Relaxed structures: Pd5In

Shear strain was applied to Pd5In between [010] and [100]. The strain is the decrease of the right angle between them, in hundredths of a radian. Only the atoms relaxed in the strained cells.

Pd5In (Cmmm), relaxed in PBEsol (VASP):
{"group": "Cmmm", "cell": {"a": 3.924, "b": 11.699, "c": 3.983}, "sites": [["In", "2c", 0, 0.5, 0.5], ["Pd", "2a", 0, 0, 0], ["Pd", "4i", 0, 0.3315, 0], ["Pd", "4j", 0, 0.1682, 0.5]]}

Pd5In (Cmmm), +1.2% shear strain between [010] and [100], relaxed in r2SCAN (VASP):
{"group": "P2/m", "cell": {"a": 3.958, "b": 4.03, "c": 6.193, "beta": 107.95}, "sites": [["In", "1e", 0.5, 0.5, 0], ["Pd", "1a", 0, 0, 0], ["Pd", "2m", 0.3317, 0, 0.6639], ["Pd", "2n", 0.1681, 0.5, 0.3354]]}

Pd5In (Cmmm), +1.2% shear strain between [010] and [100], relaxed in PBEsol (VASP):
{"group": "P2/m", "cell": {"a": 3.924, "b": 3.983, "c": 6.148, "beta": 107.92}, "sites": [["In", "1e", 0.5, 0.5, 0], ["Pd", "1a", 0, 0, 0], ["Pd", "2m", 0.3311, 0, 0.663], ["Pd", "2n", 0.1687, 0.5, 0.3364]]}

Pd5In (Cmmm), +2.4% shear strain between [010] and [100], relaxed in r2SCAN (VASP):
{"group": "P2/m", "cell": {"a": 3.958, "b": 4.03, "c": 6.171, "beta": 107.32}, "sites": [["In", "1e", 0.5, 0.5, 0], ["Pd", "1a", 0, 0, 0], ["Pd", "2m", 0.3314, 0, 0.6639], ["Pd", "2n", 0.1685, 0.5, 0.3354]]}

Pd5In (Cmmm), +2.4% shear strain between [010] and [100], relaxed in PBEsol (VASP):
{"group": "P2/m", "cell": {"a": 3.924, "b": 3.983, "c": 6.125, "beta": 107.3}, "sites": [["In", "1e", 0.5, 0.5, 0], ["Pd", "1a", 0, 0, 0], ["Pd", "2m", 0.3307, 0, 0.6629], ["Pd", "2n", 0.1691, 0.5, 0.3364]]}

Pd5In (Cmmm), +3.6% shear strain between [010] and [100], relaxed in r2SCAN (VASP):
{"group": "P2/m", "cell": {"a": 3.958, "b": 4.03, "c": 6.149, "beta": 106.7}, "sites": [["In", "1e", 0.5, 0.5, 0], ["Pd", "1a", 0, 0, 0], ["Pd", "2m", 0.3312, 0, 0.6639], ["Pd", "2n", 0.1689, 0.5, 0.3354]]}

Pd5In (Cmmm), +3.6% shear strain between [010] and [100], relaxed in PBEsol (VASP):
{"group": "P2/m", "cell": {"a": 3.924, "b": 3.983, "c": 6.103, "beta": 106.68}, "sites": [["In", "1e", 0.5, 0.5, 0], ["Pd", "1a", 0, 0, 0], ["Pd", "2m", 0.3303, 0, 0.6628], ["Pd", "2n", 0.1695, 0.5, 0.3363]]}
